Relaxed structures: RuGe

A uniaxial stress strained RuGe along [001]. Positive strain is tensile. The atoms and the rest of the lattice relaxed, so that the only stress is the imposed one.

RuGe (P213), relaxed in SOGGA (VASP):
{"group": "P2_13", "cell": {"a": 4.81}, "sites": [["Ge", "4a", 0.162, 0.838, 0.338], ["Ru", "4a", 0.1314, 0.6314, 0.8686]]}

RuGe (P213), relaxed in WC (SIESTA):
{"group": "P2_13", "cell": {"a": 4.86}, "sites": [["Ge", "4a", 0.1629, 0.8371, 0.3371], ["Ru", "4a", 0.1296, 0.6296, 0.8704]]}

RuGe (P213), -1% uniaxial strain along [001], relaxed in r2SCAN (our DFT code):
{"group": "P2_12_12_1", "cell": {"a": 4.806, "b": 4.871, "c": 4.873}, "sites": [["Ge", "4a", 0.162, 0.8362, 0.3344], ["Ru", "4a", 0.1282, 0.6261, 0.8717]]}

RuGe (P213), -1% uniaxial strain along [001], relaxed in PBEsol (our DFT code):
{"group": "P2_12_12_1", "cell": {"a": 4.781, "b": 4.847, "c": 4.849}, "sites": [["Ge", "4a", 0.161, 0.8372, 0.3357], ["Ru", "4a", 0.1306, 0.6286, 0.8693]]}

RuGe (P213), -1% uniaxial strain along [001], relaxed in SOGGA (VASP):
{"group": "P2_12_12_1", "cell": {"a": 4.762, "b": 4.827, "c": 4.829}, "sites": [["Ge", "4a", 0.1604, 0.838, 0.3367], ["Ru", "4a", 0.1323, 0.6304, 0.8677]]}

RuGe (P213), -2% uniaxial strain along [001], relaxed in r2SCAN (our DFT code):
{"group": "P2_12_12_1", "cell": {"a": 4.757, "b": 4.886, "c": 4.895}, "sites": [["Ge", "4a", 0.1601, 0.8363, 0.3329], ["Ru", "4a", 0.1291, 0.6249, 0.8708]]}

RuGe (P213), -2% uniaxial strain along [001], relaxed in PBEsol (our DFT code):
{"group": "P2_12_12_1", "cell": {"a": 4.733, "b": 4.862, "c": 4.871}, "sites": [["Ge", "4a", 0.1595, 0.8374, 0.3344], ["Ru", "4a", 0.1316, 0.6274, 0.8685]]}

RuGe (P213), -2% uniaxial strain along [001], relaxed in SOGGA (VASP):
{"group": "P2_12_12_1", "cell": {"a": 4.714, "b": 4.843, "c": 4.849}, "sites": [["Ge", "4a", 0.1589, 0.8378, 0.3358], ["Ru", "4a", 0.1331, 0.6294, 0.8669]]}

RuGe (P213), -3% uniaxial strain along [001], relaxed in r2SCAN (our DFT code):
{"group": "P2_12_12_1", "cell": {"a": 4.709, "b": 4.9, "c": 4.92}, "sites": [["Ge", "4a", 0.1587, 0.8368, 0.3314], ["Ru", "4a", 0.1303, 0.6237, 0.8702]]}

RuGe (P213), -3% uniaxial strain along [001], relaxed in PBEsol (our DFT code):
{"group": "P2_12_12_1", "cell": {"a": 4.685, "b": 4.875, "c": 4.898}, "sites": [["Ge", "4a", 0.1581, 0.8377, 0.3332], ["Ru", "4a", 0.1327, 0.6262, 0.868]]}

RuGe (P213), -3% uniaxial strain along [001], relaxed in LDA (VASP):
{"group": "P2_12_12_1", "cell": {"a": 4.669, "b": 4.86, "c": 4.885}, "sites": [["Ge", "4a", 0.1583, 0.8376, 0.3328], ["Ru", "4a", 0.1326, 0.626, 0.8681]]}

RuGe (P213), -3% uniaxial strain along [001], relaxed in SOGGA (VASP):
{"group": "P2_12_12_1", "cell": {"a": 4.666, "b": 4.857, "c": 4.875}, "sites": [["Ge", "4a", 0.1578, 0.8381, 0.3349], ["Ru", "4a", 0.1341, 0.6282, 0.8665]]}

RuGe (P213), -3% uniaxial strain along [001], relaxed in WC (SIESTA):
{"group": "P2_12_12_1", "cell": {"a": 4.714, "b": 4.906, "c": 4.929}, "sites": [["Ge", "4a", 0.1584, 0.8374, 0.3338], ["Ru", "4a", 0.1327, 0.6264, 0.8681]]}

RuGe (P213), -3% uniaxial strain along [001], other dimensions held, relaxed in r2SCAN (our DFT code):
{"group": "P2_12_12_1", "cell": {"a": 4.709, "b": 4.854, "c": 4.854}, "sites": [["Ge", "4a", 0.1591, 0.837, 0.3342], ["Ru", "4a", 0.1313, 0.627, 0.8684]]}

RuGe (P213), -3% uniaxial strain along [001], other dimensions held, relaxed in PBEsol (our DFT code):
{"group": "P2_12_12_1", "cell": {"a": 4.685, "b": 4.829, "c": 4.829}, "sites": [["Ge", "4a", 0.1586, 0.8378, 0.3357], ["Ru", "4a", 0.1336, 0.6296, 0.8663]]}

RuGe (P213), -3% uniaxial strain along [001], other dimensions held, relaxed in SOGGA (VASP):
{"group": "P2_12_12_1", "cell": {"a": 4.666, "b": 4.81, "c": 4.81}, "sites": [["Ge", "4a", 0.1582, 0.8384, 0.3369], ["Ru", "4a", 0.135, 0.6312, 0.8649]]}
